Relaxed structures: Li2Co3F8

Hydrostatic pressure was applied to Li2Co3F8. The atoms and the lattice relaxed at each pressure.

Li2Co3F8 (R-3m), at 2 GPa, spin-polarized, relaxed in rev-vdW-DF2 (VASP):
{"group": "R-3m", "cell": {"a": 5.798, "c": 14.799}, "sites": [["Co", "9e", 0, 0.5, 0], ["F", "6c", 0, 0, 0.4105], ["F", "18h", 0.0118, 0.5059, 0.413], ["Li", "6c", 0, 0, 0.1434]]}
